Relaxed structures: AgSbGa2S5

In a sheet of AgSbGa2S5, one Sb atom in 4 was replaced by Ru or Sn. All runs used one cell of 36 atoms, in which the atoms and the in-plane lattice relaxed.

A sheet of AgSbGa2S5, relaxed in PBEsol (VASP):
36
Lattice="7.5576 0 0 -3.7788 6.5451 0 0 0 25.6714" pbc="T T F"
S 0 2.182 6.574
S 3.779 2.182 6.574
S -1.889 5.454 6.574
S 1.889 5.454 6.574
Ga 1.889 1.091 7.537
Ga 5.668 1.091 7.537
Ga 0 4.363 7.537
Ga 3.779 4.363 7.537
S 1.889 1.091 9.736
S 5.668 1.091 9.736
S 0 4.363 9.736
S 3.779 4.363 9.736
Ag 0 2.182 10.864
Ag 3.779 2.182 10.864
Ag -1.889 5.454 10.864
Ag 1.889 5.454 10.864
S 0 0 12.629
S 3.779 0 12.629
S -1.889 3.273 12.629
S 1.889 3.273 12.629
Sb 1.889 1.091 14.224
Sb 5.668 1.091 14.224
Sb 0 4.363 14.224
Sb 3.779 4.363 14.224
S 0 2.182 15.962
S 3.779 2.182 15.962
S -1.889 5.454 15.962
S 1.889 5.454 15.962
Ga 0 2.182 18.196
Ga 3.779 2.182 18.196
Ga -1.889 5.454 18.196
Ga 1.889 5.454 18.196
S 1.889 1.091 19.123
S 5.668 1.091 19.123
S 0 4.363 19.123
S 3.779 4.363 19.123

Ru substituting for Sb in a sheet of AgSbGa2S5, 1 in 4, spin-polarized, relaxed in PBEsol (VASP):
36
Lattice="7.4807 0 0 -3.7404 6.4785 0 0 0 25.6714" pbc="T T F"
S -0.016 2.169 6.509
S 3.756 2.169 6.509
S -1.87 5.381 6.509
S 1.87 5.399 6.606
Ga 1.87 1.08 7.464
Ga 5.611 1.115 7.541
Ga -0.031 4.301 7.541
Ga 3.771 4.301 7.541
S 1.87 1.08 9.645
S 5.611 1.244 9.757
S -0.142 4.237 9.757
S 3.882 4.237 9.757
Ag 1.87 5.399 10.109
Ag 0.095 2.105 11.047
Ag 3.646 2.105 11.047
Ag -1.87 5.508 11.047
S -1.87 3.239 12.705
S 0.288 0.166 12.957
S 3.453 0.166 12.957
S 1.87 2.907 12.957
Sb 5.611 1.069 14.252
Sb 0.009 4.324 14.252
Sb 3.731 4.324 14.252
Ru 1.87 1.08 14.553
S 0.146 2.075 15.829
S 3.595 2.075 15.829
S -1.87 5.567 15.829
S 1.87 5.399 15.971
Ga 0.042 2.135 18.069
Ga 3.698 2.135 18.069
Ga -1.87 5.447 18.069
Ga 1.87 5.399 18.194
S 5.611 1.122 19.04
S -0.037 4.298 19.04
S 3.777 4.298 19.04
S 1.87 1.08 19.124

Sn substituting for Sb in a sheet of AgSbGa2S5, 1 in 4, spin-polarized, relaxed in PBEsol (VASP):
36
Lattice="7.5451 0 0 -3.7726 6.5343 0 0 0 25.6714" pbc="T T F"
S 0.008 2.173 6.549
S 3.765 2.173 6.549
S 1.886 5.445 6.533
S -1.886 5.454 6.549
Ga 1.886 1.089 7.539
Ga 5.659 1.087 7.503
Ga 0.001 4.357 7.503
Ga 3.771 4.357 7.503
S 1.886 1.089 9.747
S 5.659 1.076 9.704
S 0.011 4.363 9.704
S 3.761 4.363 9.704
Ag -0.011 2.184 10.851
Ag 3.783 2.184 10.851
Ag -1.886 5.433 10.851
Ag 1.886 5.445 10.879
S -1.886 3.267 12.583
S 1.886 3.346 12.65
S 0.069 6.495 12.65
S 3.704 6.495 12.65
Sb 5.659 1.086 14.216
Sb 0.002 4.358 14.216
Sb 3.77 4.358 14.216
Sn 1.886 1.089 14.332
S 1.886 5.445 15.94
S -0.008 2.183 16
S 3.781 2.183 16
S -1.886 5.436 16
Ga -0.001 2.178 18.216
Ga 3.773 2.178 18.216
Ga -1.886 5.444 18.216
Ga 1.886 5.445 18.182
S 5.659 1.076 19.141
S 0.011 4.363 19.141
S 3.761 4.363 19.141
S 1.886 1.089 19.157
